Relaxed structures: LuNi

Films of LuNi with (010) faces were cut to different thicknesses. Each has the bulk's composition, and bare surfaces. The in-plane lattice was held at the bulk's, and all atoms relaxed.

LuNi (Pnma), relaxed in r2SCAN:
{"group": "Pnma", "cell": {"a": 6.903, "b": 4.017, "c": 5.31}, "sites": [["Lu", "4c", 0.1797, 0.25, 0.1317], ["Ni", "4c", 0.0362, 0.25, 0.6252]]}

LuNi (Pnma), relaxed in PBEsol:
{"group": "Pnma", "cell": {"a": 6.811, "b": 4.009, "c": 5.257}, "sites": [["Lu", "4c", 0.1794, 0.25, 0.1318], ["Ni", "4c", 0.0368, 0.25, 0.6273]]}

LuNi (Pnma), relaxed in r2SCAN+rVV10:
{"group": "Pnma", "cell": {"a": 6.858, "b": 4.006, "c": 5.283}, "sites": [["Lu", "4c", 0.1795, 0.25, 0.1317], ["Ni", "4c", 0.0365, 0.25, 0.6261]]}

The (010) surface of LuNi (Pnma), 4.0 Å film, relaxed in r2SCAN:
8
Lattice="5.31 0 0 0 6.9032 0 0 0 15.0043" pbc="T T F"
Lu 0.679 1.265 6.498
Lu 1.976 4.716 6.498
Ni 3.469 0.271 6.739
Ni 4.496 3.722 6.739
Ni 0.814 3.181 8.265
Ni 1.841 6.632 8.265
Lu 3.334 2.187 8.506
Lu 4.631 5.638 8.506

The (010) surface of LuNi (Pnma), 4.0 Å film, relaxed in PBEsol:
8
Lattice="5.2575 0 0 0 6.8115 0 0 0 15.0043" pbc="T T F"
Lu 0.693 1.253 6.498
Lu 1.936 4.658 6.498
Ni 3.445 0.266 6.722
Ni 4.441 3.672 6.722
Ni 0.816 3.14 8.282
Ni 1.813 6.545 8.282
Lu 3.321 2.153 8.506
Lu 4.565 5.559 8.506

The (010) surface of LuNi (Pnma), 4.0 Å film, relaxed in r2SCAN+rVV10:
8
Lattice="5.283 0 0 0 6.8584 0 0 0 15.0043" pbc="T T F"
Lu 0.682 1.259 6.492
Lu 1.959 4.688 6.492
Ni 3.453 0.267 6.734
Ni 4.471 3.696 6.734
Ni 0.812 3.162 8.27
Ni 1.83 6.591 8.27
Lu 3.324 2.17 8.513
Lu 4.601 5.6 8.513

The (010) surface of LuNi (Pnma), 6.0 Å film, relaxed in r2SCAN:
12
Lattice="5.31 0 0 0 6.9032 0 0 0 17.0085" pbc="T T F"
Lu 0.678 1.252 6.568
Lu 1.977 4.703 6.568
Ni 3.292 0.246 6.657
Ni 4.673 3.697 6.657
Lu 3.366 2.209 8.504
Ni 0.808 3.191 8.504
Lu 4.599 5.661 8.504
Ni 1.847 6.643 8.504
Ni 3.292 0.246 10.352
Lu 0.678 1.252 10.441
Ni 4.673 3.697 10.352
Lu 1.977 4.703 10.441

The (010) surface of LuNi (Pnma), 6.0 Å film, relaxed in PBEsol:
12
Lattice="5.2575 0 0 0 6.8115 0 0 0 17.0085" pbc="T T F"
Ni 3.281 0.248 6.646
Lu 0.677 1.232 6.572
Ni 4.605 3.654 6.646
Lu 1.952 4.638 6.572
Lu 3.339 2.181 8.504
Ni 0.8 3.142 8.504
Lu 4.547 5.587 8.504
Ni 1.828 6.548 8.504
Ni 3.281 0.248 10.362
Lu 0.677 1.232 10.437
Ni 4.605 3.654 10.362
Lu 1.952 4.638 10.437

The (010) surface of LuNi (Pnma), 6.0 Å film, relaxed in r2SCAN+rVV10:
12
Lattice="5.283 0 0 0 6.8584 0 0 0 17.0085" pbc="T T F"
Lu 0.676 1.243 6.562
Lu 1.965 4.672 6.562
Ni 3.282 0.245 6.653
Ni 4.643 3.674 6.653
Lu 3.351 2.194 8.504
Ni 0.803 3.171 8.504
Lu 4.574 5.624 8.504
Ni 1.838 6.6 8.504
Ni 3.282 0.245 10.355
Lu 0.676 1.243 10.446
Ni 4.643 3.674 10.355
Lu 1.965 4.672 10.446

The (010) surface of LuNi (Pnma), 8.0 Å film, relaxed in r2SCAN:
16
Lattice="5.31 0 0 0 6.9032 0 0 0 19.0128" pbc="T T F"
Lu 0.682 1.266 6.565
Lu 1.973 4.717 6.565
Ni 3.354 0.254 6.656
Ni 4.611 3.705 6.656
Lu 3.351 2.21 8.528
Ni 0.72 3.204 8.46
Lu 4.614 5.662 8.528
Ni 1.935 6.655 8.46
Lu 0.696 1.241 10.485
Lu 1.959 4.693 10.485
Ni 3.375 0.248 10.553
Ni 4.59 3.699 10.553
Lu 3.337 2.186 12.448
Ni 0.699 3.198 12.356
Lu 4.628 5.638 12.448
Ni 1.956 6.649 12.356

The (010) surface of LuNi (Pnma), 8.0 Å film, relaxed in PBEsol:
16
Lattice="5.2575 0 0 0 6.8115 0 0 0 19.0128" pbc="T T F"
Lu 0.682 1.249 6.57
Lu 1.947 4.655 6.57
Ni 3.337 0.257 6.652
Ni 4.549 3.663 6.652
Lu 3.322 2.185 8.528
Ni 0.718 3.158 8.467
Lu 4.565 5.59 8.528
Ni 1.911 6.563 8.467
Ni 3.347 0.248 10.545
Lu 0.693 1.221 10.484
Ni 4.539 3.654 10.545
Lu 1.936 4.627 10.484
Lu 3.311 2.156 12.443
Ni 0.708 3.149 12.361
Lu 4.575 5.562 12.443
Ni 1.921 6.554 12.361

The (010) surface of LuNi (Pnma), 8.0 Å film, relaxed in r2SCAN+rVV10:
16
Lattice="5.283 0 0 0 6.8584 0 0 0 19.0128" pbc="T T F"
Lu 0.681 1.257 6.558
Lu 1.961 4.686 6.558
Ni 3.34 0.252 6.655
Ni 4.584 3.682 6.655
Lu 3.336 2.196 8.53
Ni 0.718 3.183 8.462
Lu 4.589 5.625 8.53
Ni 1.923 6.613 8.462
Lu 0.694 1.233 10.482
Lu 1.947 4.662 10.482
Ni 3.36 0.246 10.55
Ni 4.565 3.675 10.55
Ni 0.699 3.177 12.358
Ni 1.943 6.606 12.358
Lu 3.322 2.172 12.455
Lu 4.602 5.601 12.455
